Relaxed structures: Hf3ZrO8

In Hf3ZrO8, every Hf atom was replaced by Ti or Nb. Each began in the structure of Hf3ZrO8, and the atoms and the lattice relaxed within its symmetry.

Ti3ZrO8 (Pmm2), relaxed in PBEsol:
{"group": "Pmm2", "cell": {"a": 3.698, "b": 6.305, "c": 5.554}, "sites": [["O", "1a", 0, 0, 0.1171], ["O", "1a", 0, 0, 0.6702], ["O", "1b", 0, 0.5, 0.1452], ["O", "1b", 0, 0.5, 0.678], ["O", "2h", 0.5, 0.2222, 0.3575], ["O", "2h", 0.5, 0.252, 0.8391], ["Ti", "1c", 0.5, 0, 0.5596], ["Ti", "2g", 0, 0.2494, 0.9576], ["Zr", "1d", 0.5, 0.5, 0.5215]]}

Nb3ZrO8 (Pmm2), unstable to distortion according to a learned potential, relaxed in PBEsol:
{"group": "Pmm2", "cell": {"a": 3.558, "b": 6.988, "c": 5.035}, "sites": [["Nb", "1c", 0.5, 0, 0.5125], ["Nb", "2g", 0, 0.24, 0.0025], ["O", "1a", 0, 0, 0.2397], ["O", "1a", 0, 0, 0.726], ["O", "1b", 0, 0.5, 0.1804], ["O", "1b", 0, 0.5, 0.6946], ["O", "2h", 0.5, 0.2423, 0.2815], ["O", "2h", 0.5, 0.2507, 0.7924], ["Zr", "1d", 0.5, 0.5, 0.4939]]}

Ti3ZrO8 (Pmm2), held on the lattice of Hf3ZrO8, relaxed in PBEsol:
{"group": "Pmm2", "cell": {"a": 3.572, "b": 7.142, "c": 5.169}, "sites": [["O", "1a", 0, 0, 0.117], ["O", "1a", 0, 0, 0.6315], ["O", "1b", 0, 0.5, 0.1897], ["O", "1b", 0, 0.5, 0.7028], ["O", "2h", 0.5, 0.2352, 0.3322], ["O", "2h", 0.5, 0.2576, 0.8429], ["Ti", "1c", 0.5, 0, 0.4956], ["Ti", "2g", 0, 0.2529, 0.0012], ["Zr", "1d", 0.5, 0.5, 0.5107]]}
